Orthorhombic CaRhS3 from first principles

CaRhS3 was modelled from CaIrO3 (Cmcm) by replacing Ir by Rh, then replacing O by S.

We optimised the atoms and lattice with plane-wave r2SCAN in VASP, keeping the symmetry. For comparison we relaxed it with PBEsol (VASP) and the machine-learned potential SevenNet-l3i5.

Computing times, on virtual CPUs of a shared AMD EPYC server
Method | k-points | One run
r2SCAN (VASP) | 9×9×4 | 2.9 min on 12 CPUs
PBEsol (VASP) | 9×9×4 | 2.1 min on 6 CPUs
HSE06 (VASP) | 5×5×2 | 43 min on 16 CPUs
SevenNet-l3i5 | n/a | under 1 s on 1 CPU
One run is the wall time to compute the 10-atom cell from scratch, at fixed geometry with those k-points, plus any analysis of its bands, orbitals and charges, which differs between methods.

The formation energy's elemental references include the S8 molecule. The density of states is a broadened average over interpolated bands, and can be 20% or more from the value at the Fermi level itself.

data_CaRhS3
_symmetry_space_group_name_H-M 'Cmcm'
_symmetry_Int_Tables_number 63
_cell_length_a 3.623
_cell_length_b 11.26
_cell_length_c 8.981
_cell_angle_alpha 90
_cell_angle_beta 90
_cell_angle_gamma 90
loop_
_atom_site_label
_atom_site_fract_x
_atom_site_fract_y
_atom_site_fract_z
S1 0 0.0645 0.25
S2 0 0.3626 0.0334
Ca1 0 0.2323 0.75
Rh1 0 0 0

Property | Method and value
Formation energy (eV/atom) | r2SCAN gives −1.108, PBEsol gives −1.026, SevenNet-l3i5 gives −0.900
Volume per atom (Å³) | r2SCAN gives 18.32, PBEsol gives 17.53, SevenNet-l3i5 gives 18.96
Bulk modulus (GPa) | SevenNet-l3i5 gives 75
Density of states at E_F (states/eV per atom) | r2SCAN gives 0.72, PBEsol gives 0.62

It has no band gap in r2SCAN, and the states at the Fermi level are mainly S p and Rh d.

At 0 K, SevenNet-l3i5 finds it unstable, with imaginary vibration in a supercell of 80 atoms (down to 55i cm⁻¹).